Relaxed structures: W2TiMoSe8

One point defect at a time was put into W2TiMoSe8: Se vacancy (next to 2 Ti and 1 W); Se interstitial; W interstitial. The perfect cell has 24 atoms. Its lattice was held, and the atoms relaxed.

W2TiMoSe8 (Pmm2), relaxed in r2SCAN+rVV10:
{"group": "Pmm2", "cell": {"a": 3.331, "b": 12.977, "c": 5.818}, "sites": [["Mo", "1a", 0, 0, 0.8321], ["Se", "2g", 0, 0.1267, 0.1664], ["Se", "2g", 0, 0.3701, 0.8325], ["Se", "2h", 0.5, 0.1268, 0.6655], ["Se", "2h", 0.5, 0.3762, 0.3322], ["Ti", "1d", 0.5, 0.5, 0.6855], ["W", "1b", 0, 0.5, 0.1551], ["W", "1c", 0.5, 0, 0.3343]]}

W2TiMoSe8 (Pmm2), relaxed in rVV10:
{"group": "Pmm2", "cell": {"a": 3.381, "b": 13.027, "c": 5.902}, "sites": [["Mo", "1a", 0, 0, 0.8322], ["Se", "2g", 0, 0.1286, 0.1664], ["Se", "2g", 0, 0.3686, 0.8318], ["Se", "2h", 0.5, 0.1287, 0.6658], ["Se", "2h", 0.5, 0.3743, 0.3326], ["Ti", "1d", 0.5, 0.5, 0.6841], ["W", "1b", 0, 0.5, 0.1561], ["W", "1c", 0.5, 0, 0.3344]]}

A neutral Se vacancy (next to 2 Ti and 1 W) in W2TiMoSe8 (Pmm2), 24-atom cell, relaxed in r2SCAN+rVV10:
23
Lattice="-6.6626 0 0 3.3313 0 5.8177 0 12.9774 0" pbc="T T T"
Se -1.666 4.731 0.959
Se -4.997 5.29 0.979
Se -1.666 8.139 0.95
Mo -4.997 12.971 0.974
Mo -1.666 12.973 0.975
Se -3.335 1.643 1.94
Se 0.004 1.643 1.94
Se -3.332 11.324 1.942
Se 0.001 11.324 1.942
Ti -3.116 6.426 2.034
Ti -0.215 6.426 2.034
Se -3.348 4.766 3.89
Se 0.016 4.766 3.89
Se -3.358 8.138 3.888
Se 0.027 8.138 3.888
W -3.331 12.973 3.868
W 0 12.973 3.868
W -1.666 6.463 4.641
Se 1.666 1.636 4.847
W 1.666 6.45 4.84
Se -1.666 11.328 4.847
Se 1.666 11.329 4.847
Se -1.666 1.639 4.85

A neutral Se vacancy (next to 2 Ti and 1 W) in W2TiMoSe8 (Pmm2), 24-atom cell, relaxed in rVV10:
23
Lattice="-6.7627 0 0 3.3813 0 5.902 0 13.0271 0" pbc="T T T"
Se -1.691 4.731 0.976
Se -5.072 5.327 0.999
Se -1.691 8.198 0.964
Mo -5.072 13.014 0.987
Mo -1.691 13.017 0.989
Se -3.386 1.668 1.966
Se 0.004 1.668 1.966
Se -3.383 11.336 1.967
Se 0.001 11.336 1.967
Ti -3.156 6.458 2.07
Ti -0.225 6.458 2.07
Se -3.398 4.762 3.946
Se 0.016 4.762 3.946
Se -3.408 8.202 3.944
Se 0.027 8.202 3.944
W -3.381 13.016 3.922
W -0.001 13.016 3.922
W -1.691 6.496 4.704
Se -1.691 1.664 4.921
Se 1.691 1.66 4.916
W 1.691 6.479 4.909
Se -1.691 11.34 4.917
Se 1.691 11.343 4.917

A neutral Se interstitial in W2TiMoSe8 (Pmm2), 24-atom cell, relaxed in r2SCAN+rVV10 (doubtful: the cells may differ in a second way, such as a distortion that only some of them made, so their differences needn't come from the stated change):
25
Lattice="-6.6626 0 0 3.3313 0 5.8177 0 12.9774 0" pbc="T T T"
W -1.666 6.234 0
Mo -4.997 0.288 0.053
Mo -1.666 0.381 0.089
Se -3.362 1.944 1.034
Se 0.03 1.944 1.034
Se -3.303 11.652 1.011
Se -0.028 11.652 1.011
Se -1.666 4.546 1.9
Se -4.997 4.65 1.894
Se -4.997 7.494 1.893
Se -1.666 7.891 1.944
Se -4.997 9.639 2.482
W -3.314 0.31 2.948
W -0.017 0.31 2.948
Ti -3.211 6.152 2.935
Ti -0.12 6.152 2.935
Se -1.666 1.916 3.936
Se 1.666 1.934 3.911
Se -1.666 11.604 3.92
Se 1.666 11.754 4.016
Se -3.372 4.567 4.841
Se 0.04 4.567 4.841
Se -3.342 7.879 4.852
Se 0.01 7.879 4.852
W -1.666 6.161 5.654

A neutral Se interstitial in W2TiMoSe8 (Pmm2), 24-atom cell, relaxed in rVV10 (doubtful: the cells may differ in a second way, such as a distortion that only some of them made, so their differences needn't come from the stated change):
25
Lattice="-6.7627 0 0 3.3813 0 5.902 0 13.0271 0" pbc="T T T"
Mo -5.072 0.272 0.064
Mo -1.691 0.381 0.11
Se -3.347 11.661 1.033
Se -0.035 11.661 1.033
Se -3.417 1.958 1.065
Se 0.036 1.958 1.065
Se -1.691 4.56 1.915
Se -5.072 4.662 1.914
Se -5.072 7.504 1.914
Se -1.691 7.967 1.967
Se -5.072 9.691 2.461
W -3.363 0.293 3.007
W -0.019 0.293 3.007
Ti -3.244 6.187 2.976
Ti -0.137 6.187 2.976
Se -1.691 1.929 4.006
Se 1.691 1.946 3.981
Se -1.691 11.601 3.991
Se 1.691 11.767 4.112
Se -3.427 4.577 4.898
Se 0.046 4.577 4.898
Se -3.39 7.959 4.905
Se 0.008 7.959 4.905
W -1.691 6.195 5.707
W 1.691 6.288 5.892

A neutral W interstitial in W2TiMoSe8 (Pmm2), 24-atom cell, relaxed in r2SCAN+rVV10 (doubtful: the cells may differ in a second way, such as a distortion that only some of them made, so their differences needn't come from the stated change):
25
Lattice="-6.6626 0 0 3.3313 0 5.8177 0 12.9774 0" pbc="T T T"
Se -5.829 4.77 0.476
Se -2.48 4.77 0.476
Se -5.847 8.096 0.491
Se -2.462 8.096 0.491
Ti -4.155 6.372 1.39
Ti -0.824 6.425 1.44
Mo -0.824 12.872 1.441
W -4.155 9.64 1.473
Mo -4.155 12.876 1.482
Se -2.491 1.542 2.447
Se 0.844 1.542 2.447
Se -2.473 11.212 2.459
Se 0.826 11.212 2.459
Se -4.155 4.832 3.407
Se -0.824 4.78 3.396
Se -4.155 8.023 3.38
Se -0.824 8.102 3.381
W -2.413 6.449 4.376
W 0.766 6.449 4.376
W -2.526 12.881 4.393
W 0.879 12.881 4.393
Se -0.824 11.232 5.332
Se 2.508 11.212 5.349
Se -0.824 1.538 5.355
Se 2.508 1.583 5.357

A neutral W interstitial in W2TiMoSe8 (Pmm2), 24-atom cell, relaxed in rVV10 (doubtful: the cells may differ in a second way, such as a distortion that only some of them made, so their differences needn't come from the stated change):
25
Lattice="-6.7627 0 0 3.3813 0 5.902 0 13.0271 0" pbc="T T T"
Se -5.914 4.735 0.488
Se -2.521 4.735 0.488
Se -5.942 8.114 0.499
Se -2.492 8.114 0.499
Ti -4.217 6.367 1.412
Ti -0.836 6.412 1.476
W -4.217 9.673 1.491
Mo -4.217 12.951 1.503
Mo -0.836 12.963 1.451
Se -2.532 1.605 2.478
Se 0.861 1.605 2.478
Se -2.498 11.263 2.499
Se 0.826 11.263 2.499
Se -0.836 4.728 3.439
Se -4.217 8.041 3.436
Se -0.836 8.127 3.428
Se -4.217 4.793 3.454
W -2.443 6.433 4.437
W 0.771 6.433 4.437
W -2.573 12.972 4.46
W 0.902 12.972 4.46
Se -0.836 1.601 5.436
Se 2.545 1.662 5.434
Se -0.836 11.286 5.396
Se 2.545 11.262 5.426
